Crystal record: Pt3Hg2 (P-3m1)

This crystal was modelled from Pt3Au2 (P-3m1) by replacing Au by Hg.

Structure relaxed by r2SCAN in our DFT code. Also run on that structure: RPA@r2SCAN (VASP). Relaxed separately: the hybrid HSE06 (our DFT code) and PBEsol (our DFT code).

Computing times, on virtual CPUs of a shared AMD EPYC server
Method | k-points | One run
r2SCAN (our DFT code) | 15×15×3 | 46 s on 1 CPU
r2SCAN (VASP) | 15×15×3 | not given
PBEsol (our DFT code) | 15×15×3 | 26 s on 1 CPU
LAK (VASP) | 15×15×3 | not given
MS0 (VASP) | 15×15×3 | not given
HISS (our DFT code) | 12×12×3 | 82 s on 6 CPUs
HSE06 (our DFT code) | 12×12×3 | 54 s on 6 CPUs
RPA@r2SCAN (VASP) | n/a | not given
One run is the wall time to compute the 5-atom cell from scratch, at fixed geometry with those k-points, plus any analysis of its bands, orbitals and charges, which differs between methods. The RPA's time for a cell covers about twenty starts of its program, on the primitive cell and several k-meshes, which count as one run.

The RPA's numerical error is about 5 meV per atom in a crystal with a clear gap and 15 in one without, or at times three times that, so it doesn't resolve smaller differences. HSE06 tends to make a metal's bands too wide and its moments too large, so a GGA is often nearer to measurement. The density of states is a broadened average over interpolated bands, and can be 20% or more from the value at the Fermi level itself.

The crystal is trigonal (P-3m1). Its primitive cell in extended XYZ format, in Å:
5
Lattice="0 -2.5588 1.4773 0 2.5588 1.4773 -11.3875 0 0" pbc="T T T"
Pt 0 0 0
Pt -4.572 0.853 1.477
Pt -6.815 -0.853 1.477
Hg -9.086 0.853 1.477
Hg -2.301 -0.853 1.477

At 0 K, r2SCAN finds no imaginary vibration at the zone centre. In r2SCAN it is unstable against its elements.

Property | r2SCAN | HSE06 | PBEsol | RPA@r2SCAN
Formation energy (eV/atom) | 0.102 | 0.019 | 0.076 | 0.053
Volume per atom (Å³) | 17.22 | 17.10 | 16.77 | n/a
Bulk modulus (GPa) | n/a | 172 | 191 | n/a
Density of states at E_F (states/eV per atom) | 0.62 | 0.46 | 0.67 | n/a
Shear modulus (GPa) | n/a | n/a | 35 | n/a
Debye temperature from elasticity (K) | n/a | n/a | 176 | n/a
Highest phonon at Γ (cm⁻¹) | 163 | 163 | 168 | n/a

It has no band gap in r2SCAN, and the states at the Fermi level are mainly Pt d. It has none in HISS or HSE06 either.